Relaxed structures: Rb4HCl2Br

One point defect at a time was put into Rb4HCl2Br: Cl vacancy (site 1 of 2); Cl vacancy (site 2 of 2); Rb vacancy (next to 2 Br, 3 Cl and 1 H). The perfect cell has 32 atoms. Its lattice was held, and the atoms relaxed.

Rb4HCl2Br (P2/m), relaxed in PBEsol:
{"group": "P2/m", "cell": {"a": 7.992, "b": 4.619, "c": 8.014, "beta": 109.4}, "sites": [["Br", "1f", 0, 0.5, 0.5], ["Cl", "1e", 0.5, 0.5, 0], ["Cl", "1g", 0.5, 0, 0.5], ["H", "1a", 0, 0, 0], ["Rb", "2m", 0.2517, 0, 0.7643], ["Rb", "2n", 0.2445, 0.5, 0.237]]}

Rb4HCl2Br (P2/m), relaxed in r2SCAN+D3(BJ)-ATM:
{"group": "P2/m", "cell": {"a": 8.033, "b": 4.64, "c": 8.051, "beta": 109.4}, "sites": [["Br", "1f", 0, 0.5, 0.5], ["Cl", "1e", 0.5, 0.5, 0], ["Cl", "1g", 0.5, 0, 0.5], ["H", "1a", 0, 0, 0], ["Rb", "2m", 0.2516, 0, 0.7649], ["Rb", "2n", 0.2437, 0.5, 0.2359]]}

A neutral Cl vacancy (site 1 of 2) in Rb4HCl2Br (P2/m), 32-atom cell, spin-polarized, relaxed in r2SCAN:
{"group": "C2/m", "cell": {"a": 16.178, "b": 18.694, "c": 9.358, "beta": 125.21}, "sites": [["Br", "2c", 0, 0, 0.5], ["Br", "2d", 0, 0.5, 0.5], ["Br", "4h", 0, 0.2497, 0.5], ["Cl", "2b", 0, 0.5, 0], ["Cl", "4g", 0, 0.2501, 0], ["Cl", "8j", 0.2495, 0.3749, 0.4987], ["H", "8j", 0.249, 0.3746, 0.9993], ["Rb", "4i", 0.246, 0.5, 0.2352], ["Rb", "4i", 0.2464, 0, 0.2388], ["Rb", "8j", 0.0052, 0.125, 0.7635], ["Rb", "8j", 0.0063, 0.375, 0.7645], ["Rb", "8j", 0.2461, 0.2498, 0.2362]]}

A neutral Cl vacancy (site 1 of 2) in Rb4HCl2Br (P2/m), 32-atom cell, spin-polarized, relaxed in PBEsol:
{"group": "C2/m", "cell": {"a": 15.984, "b": 18.475, "c": 9.249, "beta": 125.19}, "sites": [["Br", "2c", 0, 0, 0.5], ["Br", "2d", 0, 0.5, 0.5], ["Br", "4h", 0, 0.25, 0.5], ["Cl", "2b", 0, 0.5, 0], ["Cl", "4g", 0, 0.25, 0], ["Cl", "8j", 0.25, 0.375, 0.4993], ["H", "8j", 0.2487, 0.3746, 0.9991], ["Rb", "4i", 0.2462, 0.5, 0.2349], ["Rb", "4i", 0.2469, 0, 0.2391], ["Rb", "8j", 0.0056, 0.1253, 0.7631], ["Rb", "8j", 0.0063, 0.375, 0.7645], ["Rb", "8j", 0.2461, 0.2496, 0.2363]]}

A neutral Cl vacancy (site 1 of 2) in Rb4HCl2Br (P2/m), 32-atom cell, spin-polarized, relaxed in r2SCAN+D3(BJ)-ATM:
{"group": "C2/m", "cell": {"a": 16.066, "b": 18.561, "c": 9.294, "beta": 125.21}, "sites": [["Br", "2c", 0, 0, 0.5], ["Br", "2d", 0, 0.5, 0.5], ["Br", "4h", 0, 0.249, 0.5], ["Cl", "2b", 0, 0.5, 0], ["Cl", "4g", 0, 0.2502, 0], ["Cl", "8j", 0.2494, 0.3749, 0.4988], ["H", "8j", 0.2493, 0.3747, 0.9993], ["Rb", "4i", 0.2457, 0, 0.237], ["Rb", "4i", 0.2459, 0.5, 0.2343], ["Rb", "8j", 0.0057, 0.1244, 0.7653], ["Rb", "8j", 0.0069, 0.3748, 0.7648], ["Rb", "8j", 0.2461, 0.25, 0.2354]]}

A neutral Cl vacancy (site 2 of 2) in Rb4HCl2Br (P2/m), 32-atom cell, spin-polarized, relaxed in r2SCAN:
{"group": "C2/m", "cell": {"a": 16.178, "b": 18.694, "c": 9.358, "beta": 125.21}, "sites": [["Br", "8j", 0.2498, 0.3749, 0.5007], ["Cl", "2d", 0, 0.5, 0.5], ["Cl", "4h", 0, 0.2505, 0.5], ["Cl", "8j", 0.2489, 0.3745, 0.9979], ["H", "2a", 0, 0, 0], ["H", "2b", 0, 0.5, 0], ["H", "4g", 0, 0.2503, 0], ["Rb", "4i", 0.2347, 0.5, 0.2264], ["Rb", "4i", 0.2419, 0, 0.2333], ["Rb", "8j", 0.0036, 0.3748, 0.7611], ["Rb", "8j", 0.0042, 0.1279, 0.7692], ["Rb", "8j", 0.2456, 0.2507, 0.2377]]}

A neutral Cl vacancy (site 2 of 2) in Rb4HCl2Br (P2/m), 32-atom cell, spin-polarized, relaxed in PBEsol:
{"group": "C2/m", "cell": {"a": 15.984, "b": 18.475, "c": 9.249, "beta": 125.19}, "sites": [["Br", "8j", 0.2498, 0.1251, 0.4993], ["Cl", "2d", 0, 0.5, 0.5], ["Cl", "4h", 0, 0.2501, 0.5], ["Cl", "8j", 0.249, 0.3747, 0.9982], ["H", "2a", 0, 0, 0], ["H", "2b", 0, 0.5, 0], ["H", "4g", 0, 0.2503, 0], ["Rb", "4i", 0.2333, 0.5, 0.2251], ["Rb", "4i", 0.2408, 0, 0.2326], ["Rb", "8j", 0.0034, 0.3748, 0.7606], ["Rb", "8j", 0.0044, 0.1284, 0.7704], ["Rb", "8j", 0.2459, 0.2508, 0.2379]]}

A neutral Cl vacancy (site 2 of 2) in Rb4HCl2Br (P2/m), 32-atom cell, spin-polarized, relaxed in r2SCAN+D3(BJ)-ATM:
{"group": "C2/m", "cell": {"a": 16.066, "b": 18.561, "c": 9.294, "beta": 125.21}, "sites": [["Br", "8j", 0.2498, 0.375, 0.5006], ["Cl", "2d", 0, 0.5, 0.5], ["Cl", "4h", 0, 0.2507, 0.5], ["Cl", "8j", 0.249, 0.3745, 0.9981], ["H", "2a", 0, 0, 0], ["H", "2b", 0, 0.5, 0], ["H", "4g", 0, 0.2504, 0], ["Rb", "4i", 0.2354, 0.5, 0.2267], ["Rb", "4i", 0.2416, 0, 0.233], ["Rb", "8j", 0.0036, 0.3749, 0.7624], ["Rb", "8j", 0.0043, 0.1277, 0.7691], ["Rb", "8j", 0.2447, 0.2506, 0.2367]]}

A neutral Rb vacancy (next to 2 Br, 3 Cl and 1 H) in Rb4HCl2Br (P2/m), 32-atom cell, spin-polarized, relaxed in r2SCAN:
31
Lattice="5.3982 0 7.6437 -8.0892 9.3471 0.0034 -8.0892 -9.3471 0.0034" pbc="T T T"
H -8.07 -4.495 0.015
H -8.07 4.495 0.015
Cl -3.969 -2.443 0.101
Cl -3.969 2.443 0.101
H -8.372 0 0.202
Rb -6.66 -2.328 1.838
Rb -10.768 0 1.815
Rb -2.722 0 1.808
Rb -6.66 2.328 1.838
Rb -6.734 -7.068 1.884
Rb -10.774 -4.611 1.861
Rb -10.774 4.611 1.861
Rb -6.734 7.068 1.884
Cl -13.325 0 3.645
Cl -5.394 -4.693 3.816
Br -1.37 -2.362 3.769
Cl -5.42 0 3.848
Br -1.37 2.362 3.769
Cl -5.394 4.693 3.816
Br -9.403 -2.325 3.872
Br -9.403 2.325 3.872
Rb -4.172 -7.121 5.744
Rb -4.038 -2.346 5.741
Rb -4.038 2.346 5.741
Rb -4.172 7.121 5.744
Rb 0.029 -4.576 5.814
Rb 0.029 4.576 5.814
Rb -8.088 0 5.864
Cl -6.733 -2.346 7.621
H -10.767 0 7.594
Cl -6.733 2.346 7.621

A neutral Rb vacancy (next to 2 Br, 3 Cl and 1 H) in Rb4HCl2Br (P2/m), 32-atom cell, spin-polarized, relaxed in PBEsol:
31
Lattice="5.3334 0 7.5569 -7.9918 9.2373 0.003 -7.9918 -9.2373 0.003" pbc="T T T"
H -7.97 -4.42 0.016
H -7.97 4.42 0.016
Cl -3.919 -2.416 0.099
Cl -3.919 2.416 0.099
H -8.27 0 0.2
Rb -10.645 -4.556 1.84
Rb -6.589 -2.29 1.807
Rb -10.622 0 1.785
Rb -2.698 0 1.792
Rb -6.589 2.29 1.807
Rb -10.645 4.556 1.84
Rb -6.648 -6.983 1.871
Rb -6.648 6.983 1.871
Cl -13.155 0 3.598
Br -1.355 -2.335 3.722
Br -1.355 2.335 3.722
Cl -5.33 -4.635 3.776
Br -9.292 -2.298 3.832
Cl -5.355 0 3.802
Br -9.292 2.298 3.832
Cl -5.33 4.635 3.776
Rb -4.125 -7.036 5.672
Rb 0.027 -4.52 5.746
Rb -3.982 -2.306 5.687
Rb -3.982 2.306 5.687
Rb 0.027 4.52 5.746
Rb -4.125 7.036 5.672
Rb -7.985 0 5.792
Cl -6.658 -2.319 7.534
H -10.639 0 7.509
Cl -6.658 2.319 7.534

A neutral Rb vacancy (next to 2 Br, 3 Cl and 1 H) in Rb4HCl2Br (P2/m), 32-atom cell, spin-polarized, relaxed in r2SCAN+D3(BJ)-ATM:
31
Lattice="5.3614 0 7.5923 -8.0329 9.2807 0.0025 -8.0329 -9.2807 0.0025" pbc="T T T"
H -8.021 -4.505 0.01
H -8.021 4.505 0.01
Cl -3.954 -2.408 0.088
Cl -3.954 2.408 0.088
H -8.304 0 0.208
Rb -10.689 -4.598 1.842
Rb -6.627 -2.302 1.81
Rb -10.695 0 1.802
Rb -2.699 0 1.793
Rb -6.627 2.302 1.81
Rb -10.689 4.598 1.842
Rb -6.691 -7.01 1.857
Rb -6.691 7.01 1.857
Cl -13.245 0 3.624
Cl -5.354 -4.648 3.785
Br -9.338 -2.311 3.842
Br -1.347 -2.327 3.76
Cl -5.385 0 3.825
Br -9.338 2.311 3.842
Br -1.347 2.327 3.76
Cl -5.354 4.648 3.785
Rb -4.137 -7.064 5.71
Rb -4 -2.324 5.716
Rb -4 2.324 5.716
Rb -4.137 7.064 5.71
Rb 0.026 -4.548 5.779
Rb -8.036 0 5.831
Rb 0.026 4.548 5.779
H -10.689 0 7.542
Cl -6.68 -2.334 7.572
Cl -6.68 2.334 7.572
